Crystal record: LaHgAsO (P4/nmm)

This crystal was built from LaZnAsO (P4/nmm) by replacing Zn by Hg.

Method
The geometry is from HSE06 (our DFT code, 420 eV cutoff) under symmetry constraints. Values from r2SCAN (our DFT code) and the machine-learned potential SevenNet-0 follow a separate relaxation.

Computing times, on virtual CPUs of a shared AMD EPYC server
Method | k-points | One run
HSE06 (our DFT code) | 6×6×3 | 49 s on 2 CPUs
HSE06 (VASP) | 4×4×2 | not given
r2SCAN (our DFT code) | 6×6×3 | 37 s on 1 CPU
r2SCAN+rVV10 (our DFT code) | 6×6×3 | 23 s on 1 CPU
rMGGAC (VASP) | 6×6×3 | not given
DD-RSH-CAM (our DFT code) | 4×4×2 | 81 s on 1 CPU
SevenNet-0 | n/a | under 1 s on 1 CPU
One run is the wall time to compute the 8-atom cell from scratch, at fixed geometry with those k-points, plus any analysis of its bands, orbitals and charges, which differs between methods. One run of DD-RSH-CAM (our DFT code) leaves out the run for its permittivity. Semilocal runs correct the energies, forces and stresses of HSE06 (VASP) for a coarse k-mesh, and a single run's time leaves them out.

Spin-orbit coupling is left out of the properties listed below, though the crystal holds Hg.

Properties
Band gap (eV): HSE06 gives 0.85, r2SCAN gives 0.41
Formation energy (eV/atom): HSE06 gives −1.766, r2SCAN gives −1.830, SevenNet-0 gives −1.652
Volume per atom (Å³): HSE06 gives 20.78, r2SCAN gives 20.84, SevenNet-0 gives 22.00
Harmonic-mean electron mass (m_e): r2SCAN gives 0.223
Harmonic-mean hole mass (m_e): r2SCAN gives 0.30
Highest TO phonon at Γ (cm⁻¹): HSE06 gives 388, r2SCAN gives 382, SevenNet-0 gives 390

In HSE06 the gap is direct; the valence edge is mainly As p; the conduction edge is mainly Hg s. All-electron LDA in the program FLEUR disagrees on the band gap, giving 0.10 eV. Local-orbital LDA in the program CP2K disagrees on the band gap, giving 0.11 eV.

Stability
At 0 K, HSE06 finds no imaginary vibration at the zone centre, though PBEsol in our DFT code finds it unstable against strain.

Structure
The crystal is tetragonal (P4/nmm). Its primitive cell in extended XYZ format, in Å:
8
Lattice="4.243 0 0 0 4.243 0 0 0 9.2329" pbc="T T T"
O 0 0 4.616
O 2.121 2.121 4.616
Hg 0 0 0
Hg 2.121 2.121 0
As 2.121 0 7.421
As 0 2.121 1.812
La 2.121 0 3.475
La 0 2.121 5.758

La has 4 O at 2.41 Å.